Crystal record: Ti3TeO5 (P31m)

This crystal was modelled from TiS2 (P-3m1) by replacing 83.3% of the S by O in an ordered pattern, then replacing S by Te.

VASP relaxed the cell in HSE06+D3, with PBE PAW potentials (O, Ti_sv, Te_GW), a 520 eV cutoff, Gaussian smearing of 0.02 eV, 25% exact exchange screened at 0.2 1/Å, and energies, forces and stresses corrected to twice the k-points along each axis by r2SCAN's change. A copy was also relaxed with r2SCAN+D3(BJ) (our DFT code) and LDA+U (Quantum ESPRESSO; U = 2.5 eV on Ti 3d with ortho-atomic projectors).

Computing times, on virtual CPUs of a shared AMD EPYC server
Method | k-points | One run
HSE06+D3 (VASP) | 3×3×3 | not given
r2SCAN+D3(BJ) (our DFT code) | 5×6×6 | 41 s on 1 CPU
LDA+U (Quantum ESPRESSO) | 5×6×6 | not given
r2SCAN+D3(BJ)-ATM (our DFT code) | 5×6×6 | 28 s on 1 CPU
SCAN+rVV10 (VASP) | 5×6×6 | not given
DD-PBE0 (our DFT code) | 3×3×3 | 42 s on 1 CPU
PBEsol+DMFT (w2dynamics) | 8×8×6 | not given
One run is the wall time to compute the 9-atom cell from scratch, at fixed geometry with those k-points, plus any analysis of its bands, orbitals and charges, which differs between methods. One run of DD-PBE0 (our DFT code) leaves out the run for its permittivity. Semilocal runs correct the energies, forces and stresses of HSE06+D3 (VASP) for a coarse k-mesh, and a single run's time leaves them out. DMFT's k-points and times are for primitive cells, which can have fewer atoms, and one run covers its bands and all the iterations of its loop.

Spin-orbit coupling is left out of the properties listed below, though the crystal holds Te. HSE06+D3 (VASP): In tests on layered crystals, this functional mostly had a layer's own lattice within 1%, but put the layers 2 to 3% too far apart. The HSE06+D3 k-mesh is coarse, which can put its gap about 0.05 eV off.

The crystal is trigonal, P31m (No. 157), with a = 5.332 Å, c = 6.104 Å. Its sites are O 3c (0, 0.3088, 0.160), 2b (1/3, 2/3, 0.880); Te 1a (0, 0, 0.689); Ti 3c (0, 0.6499, 0.024). Ti has 5 O at 1.94 to 2.00 and 1 Te at 2.77 Å.

At 0 K, HSE06+D3 finds no imaginary vibration at the zone centre.

Property | Method and value
Band gap (eV) | HSE06+D3 gives 2.55, r2SCAN+D3(BJ) gives 1.63, LDA+U gives 1.60
Formation energy (eV/atom) | r2SCAN+D3(BJ) gives −2.741
Volume per atom (Å³) | HSE06+D3 gives 16.70, r2SCAN+D3(BJ) gives 16.48, LDA+U gives 16.13
Harmonic-mean hole mass (m_e) | r2SCAN+D3(BJ) gives 2.11

In HSE06+D3 the gap is indirect; the conduction edge is mainly Ti d. The tight-binding model GFN1-xTB disagrees on the volume per atom, giving 13.00 Å³. Dynamical mean-field theory (PBEsol+DMFT in w2dynamics; U = 4.6 eV and J = 0.57 eV on Ti d; a static U of 8 eV on O p and 2 eV on Te p) describes the paramagnet at 600 K. Such results depend on U and J, and a gap is typically 0.6 eV off. The paramagnet is an insulator, whose states are 21% Ti d just below the gap and 87% just above. It has a gap of about 1.8 eV and no large unscreened d moment.